Crystal record: CuGaOSe (P3m1)

This crystal was derived from CuGaOTe (P3m1; itself made from ZnO by substitution) by replacing Te by Se.

How was it computed?
The geometry is from PBEsol (VASP, 520 eV cutoff) under symmetry constraints. Values from PBE+U (GPAW; U = 5.0 eV on Cu 3d) and the machine-learned potential MACE-MPA-0 follow a separate relaxation.

Computing times, on virtual CPUs of a shared server
Method | k-points | One run
PBEsol (VASP) | 11×11×5 | not given
PBE+U (GPAW) | 11×11×5 | 75 s on 2 CPUs
SCAN (GPAW) | 11×11×5 | 2.2 min on 4 CPUs
MACE-MPA-0 | n/a | under 1 s on 1 CPU
One run is the wall time to compute the 4-atom cell from scratch, at fixed geometry with those k-points, plus any analysis of its bands, orbitals and charges, which differs between methods.

A machine-learned potential finds that this structure, once disturbed, distorts and gains at least 114 meV per atom. The density of states is a broadened average over interpolated bands, and can be 20% or more from the value at the Fermi level itself. The Fermi velocity is from interpolated bands, which at times puts it 10 to 20% too low.

Where are the atoms?
The crystal is trigonal (P3m1). Its primitive cell in fractional coordinates:
a, b, c = 3.515, 3.515, 6.026 Å; α, β, γ = 90°, 90°, 120°
O 0 0 0.8889
Cu 0 0 0.5456
Ga 0.6667 0.3333 0.9591
Se 0.6667 0.3333 0.367

What does the calculation predict?
Formation energy (eV/atom): PBEsol gives −0.605, MACE-MPA-0 gives −0.678
Volume per atom (Å³): PBEsol gives 16.12, PBE+U gives 17.01, MACE-MPA-0 gives 17.09
Density of states at E_F (states/eV per atom): PBEsol gives 0.40, PBE+U gives 0.38
Highest phonon at Γ (cm⁻¹): PBEsol gives 343, MACE-MPA-0 gives 304
Mean Fermi velocity (10⁵ m/s): PBEsol gives 3.3, PBE+U gives 3.3

It has no band gap in PBEsol, and the states at the Fermi level are mainly Cu d and Se p. With 15×15×7 k-points in place of 11×11×5, PBEsol gives a mean Fermi velocity of 3.8 × 10⁵ m/s.

What is known of its stability?
At 0 K, PBEsol finds it unstable, with imaginary vibration at the zone centre (down to 45i cm⁻¹).